Relaxed structures: WMoO6

Biaxial strain was applied to WMoO6 in the (001) plane. Positive strain is tensile. The atoms and the rest of the lattice relaxed, so that the only stress is the imposed one.

WMoO6 (P4mm), -1% biaxial strain in the (001) plane, relaxed in PBEsol (GPAW) (doubtful):
{"group": "P4mm", "cell": {"a": 5.231, "c": 4.031}, "sites": [["Mo", "1a", 0, 0, 0.0851], ["O", "1a", 0, 0, 0.5061], ["O", "1b", 0.5, 0.5, 0.4887], ["O", "4d", 0.2491, 0.2491, 0.0001], ["W", "1b", 0.5, 0.5, 0.9198]]}

WMoO6 (P4mm), +1% biaxial strain in the (001) plane, relaxed in PBEsol (GPAW) (doubtful):
{"group": "P4mm", "cell": {"a": 5.337, "c": 3.952}, "sites": [["Mo", "1a", 0, 0, 0.0704], ["O", "1a", 0, 0, 0.5015], ["O", "1b", 0.5, 0.5, 0.4928], ["O", "4d", 0.2493, 0.2493, 0.9999], ["W", "1b", 0.5, 0.5, 0.9358]]}

WMoO6 (P4mm), +2% biaxial strain in the (001) plane, relaxed in PBEsol (GPAW) (doubtful):
{"group": "P4mm", "cell": {"a": 5.389, "c": 3.924}, "sites": [["Mo", "1a", 0, 0, 0.0639], ["O", "1a", 0, 0, 0.4991], ["O", "1b", 0.5, 0.5, 0.495], ["O", "4d", 0.2495, 0.2495, 0.9998], ["W", "1b", 0.5, 0.5, 0.943]]}

WMoO6 (P4mm), +2% biaxial strain in the (001) plane, other dimensions held, relaxed in PBEsol (GPAW) (doubtful):
{"group": "P4mm", "cell": {"a": 5.389, "c": 3.987}, "sites": [["Mo", "1a", 0, 0, 0.067], ["O", "1a", 0, 0, 0.4943], ["O", "1b", 0.5, 0.5, 0.4997], ["O", "4d", 0.2495, 0.2495, 0.0001], ["W", "1b", 0.5, 0.5, 0.9387]]}
